Relaxed structures: CsRbH2

In CsRbH2, one Cs atom in 8 was replaced by K or Ba. All runs used one cell of 32 atoms, in which the atoms and the lattice relaxed.

CsRbH2 (P4/mmm), relaxed in r2SCAN (VASP):
{"group": "P4/mmm", "cell": {"a": 3.704, "c": 7.406}, "sites": [["Cs", "1b", 0, 0, 0.5], ["H", "2h", 0.5, 0.5, 0.24], ["Rb", "1a", 0, 0, 0]]}

CsRbH2 (P4/mmm), relaxed in LDA (SIESTA):
{"group": "P4/mmm", "cell": {"a": 3.561, "c": 7.133}, "sites": [["Cs", "1b", 0, 0, 0.5], ["H", "2h", 0.5, 0.5, 0.2402], ["Rb", "1a", 0, 0, 0]]}

K substituting for Cs in CsRbH2 (P4/mmm), 1 in 8, relaxed in r2SCAN (VASP):
{"group": "I4/mmm", "cell": {"a": 10.409, "c": 14.716}, "sites": [["Cs", "2a", 0, 0, 0], ["Cs", "4c", 0, 0.5, 0], ["Cs", "8h", 0.2467, 0.2467, 0.5], ["H", "16n", 0, 0.2426, 0.3742], ["H", "16n", 0, 0.2531, 0.1322], ["K", "2b", 0, 0, 0.5], ["Rb", "4d", 0, 0.5, 0.25], ["Rb", "4e", 0, 0, 0.2539], ["Rb", "8f", 0.25, 0.25, 0.25]]}

K substituting for Cs in CsRbH2 (P4/mmm), 1 in 8, relaxed in PBEsol (VASP):
{"group": "I4/mmm", "cell": {"a": 10.217, "c": 14.461}, "sites": [["Cs", "2b", 0, 0, 0.5], ["Cs", "4c", 0, 0.5, 0], ["Cs", "8h", 0.2477, 0.2477, 0], ["H", "16n", 0, 0.2435, 0.1257], ["H", "16n", 0, 0.2526, 0.3684], ["K", "2a", 0, 0, 0], ["Rb", "4d", 0, 0.5, 0.25], ["Rb", "4e", 0, 0, 0.2467], ["Rb", "8f", 0.25, 0.25, 0.25]]}

K substituting for Cs in CsRbH2 (P4/mmm), 1 in 8, relaxed in LDA (SIESTA):
{"group": "I4/mmm", "cell": {"a": 10.017, "c": 14.18}, "sites": [["Cs", "2b", 0, 0, 0.5], ["Cs", "4c", 0, 0.5, 0], ["Cs", "8h", 0.2479, 0.2479, 0], ["H", "16n", 0, 0.2433, 0.1259], ["H", "16n", 0, 0.2523, 0.3681], ["K", "2a", 0, 0, 0], ["Rb", "4d", 0, 0.5, 0.25], ["Rb", "4e", 0, 0, 0.2472], ["Rb", "8f", 0.25, 0.25, 0.25]]}

Ba substituting for Cs in CsRbH2 (P4/mmm), 1 in 8, relaxed in r2SCAN (VASP):
{"group": "I4/mmm", "cell": {"a": 10.495, "c": 14.881}, "sites": [["Ba", "2a", 0, 0, 0], ["Cs", "2b", 0, 0, 0.5], ["Cs", "4c", 0, 0.5, 0], ["Cs", "8h", 0.2497, 0.2497, 0.5], ["H", "16n", 0, 0.2242, 0.1154], ["H", "16n", 0, 0.2557, 0.3655], ["Rb", "4d", 0, 0.5, 0.25], ["Rb", "4e", 0, 0, 0.2512], ["Rb", "8f", 0.25, 0.25, 0.25]]}

Ba substituting for Cs in CsRbH2 (P4/mmm), 1 in 8, relaxed in PBEsol (VASP):
{"group": "I4/mmm", "cell": {"a": 10.292, "c": 14.629}, "sites": [["Ba", "2a", 0, 0, 0], ["Cs", "2b", 0, 0, 0.5], ["Cs", "4c", 0, 0.5, 0], ["Cs", "8h", 0.2498, 0.2498, 0.5], ["H", "16n", 0, 0.2242, 0.115], ["H", "16n", 0, 0.2557, 0.3664], ["Rb", "4d", 0, 0.5, 0.25], ["Rb", "4e", 0, 0, 0.2513], ["Rb", "8f", 0.25, 0.25, 0.25]]}

Ba substituting for Cs in CsRbH2 (P4/mmm), 1 in 8, relaxed in LDA (SIESTA):
{"group": "I4/mmm", "cell": {"a": 10.075, "c": 14.28}, "sites": [["Ba", "2a", 0, 0, 0], ["Cs", "2b", 0, 0, 0.5], ["Cs", "4c", 0, 0.5, 0], ["Cs", "8h", 0.2483, 0.2483, 0.5], ["H", "16n", 0, 0.2275, 0.1175], ["H", "16n", 0, 0.2546, 0.3667], ["Rb", "4d", 0, 0.5, 0.25], ["Rb", "4e", 0, 0, 0.253], ["Rb", "8f", 0.25, 0.25, 0.25]]}
